Relaxed structures: In2B3N5

In In2B3N5 at 2 GPa, every B atom was replaced by P or Ga. Each began in the structure of In2B3N5, and the atoms and the lattice relaxed at 2 GPa within its symmetry.

In2B3N5 (I-4m2), at 2 GPa, relaxed in r2SCAN50+SOC:
{"group": "I-4m2", "cell": {"a": 2.817, "c": 21.896}, "sites": [["B", "2a", 0, 0, 0], ["B", "4e", 0, 0, 0.4228], ["In", "4e", 0, 0, 0.1829], ["N", "2c", 0, 0.5, 0.25], ["N", "4f", 0, 0.5, 0.0384], ["N", "4f", 0, 0.5, 0.6141]]}

In2P3N5 (I-4m2), at 2 GPa, relaxed in r2SCAN:
{"group": "I-4m2", "cell": {"a": 3.561, "c": 19.647}, "sites": [["In", "4e", 0, 0, 0.1874], ["N", "2c", 0, 0.5, 0.25], ["N", "4f", 0, 0.5, 0.0407], ["N", "4f", 0, 0.5, 0.6189], ["P", "2a", 0, 0, 0], ["P", "4e", 0, 0, 0.4135]]}

In2P3N5 (I-4m2), at 2 GPa, relaxed in PBEsol:
{"group": "I-4m2", "cell": {"a": 3.559, "c": 19.193}, "sites": [["In", "4e", 0, 0, 0.1864], ["N", "2c", 0, 0.5, 0.25], ["N", "4f", 0, 0.5, 0.0399], ["N", "4f", 0, 0.5, 0.6157], ["P", "2a", 0, 0, 0], ["P", "4e", 0, 0, 0.4167]]}

In2P3N5 (I-4m2), at 2 GPa, relaxed in HSE06:
{"group": "I-4m2", "cell": {"a": 3.529, "c": 19.683}, "sites": [["In", "4e", 0, 0, 0.1871], ["N", "2c", 0, 0.5, 0.25], ["N", "4f", 0, 0.5, 0.0397], ["N", "4f", 0, 0.5, 0.618], ["P", "2a", 0, 0, 0], ["P", "4e", 0, 0, 0.4161]]}

In2Ga3N5 (I-4m2), at 2 GPa, relaxed in r2SCAN:
{"group": "I-4m2", "cell": {"a": 3.295, "c": 23.577}, "sites": [["Ga", "2a", 0, 0, 0], ["Ga", "4e", 0, 0, 0.4093], ["In", "4e", 0, 0, 0.1931], ["N", "2c", 0, 0.5, 0.25], ["N", "4f", 0, 0.5, 0.0453], ["N", "4f", 0, 0.5, 0.6357]]}

In2Ga3N5 (I-4m2), at 2 GPa, relaxed in PBEsol:
{"group": "I-4m2", "cell": {"a": 3.292, "c": 23.542}, "sites": [["Ga", "2a", 0, 0, 0], ["Ga", "4e", 0, 0, 0.4091], ["In", "4e", 0, 0, 0.1932], ["N", "2c", 0, 0.5, 0.25], ["N", "4f", 0, 0.5, 0.0454], ["N", "4f", 0, 0.5, 0.636]]}

In2Ga3N5 (I-4m2), at 2 GPa, relaxed in HSE06:
{"group": "I-4m2", "cell": {"a": 3.294, "c": 23.509}, "sites": [["Ga", "2a", 0, 0, 0], ["Ga", "4e", 0, 0, 0.409], ["In", "4e", 0, 0, 0.1933], ["N", "2c", 0, 0.5, 0.25], ["N", "4f", 0, 0.5, 0.0455], ["N", "4f", 0, 0.5, 0.6363]]}

In2Ga3N5 (I-4m2), at 2 GPa, relaxed in r2SCAN50+SOC:
{"group": "I-4m2", "cell": {"a": 3.259, "c": 23.262}, "sites": [["Ga", "2a", 0, 0, 0], ["Ga", "4e", 0, 0, 0.4091], ["In", "4e", 0, 0, 0.1933], ["N", "2c", 0, 0.5, 0.25], ["N", "4f", 0, 0.5, 0.0454], ["N", "4f", 0, 0.5, 0.6363]]}
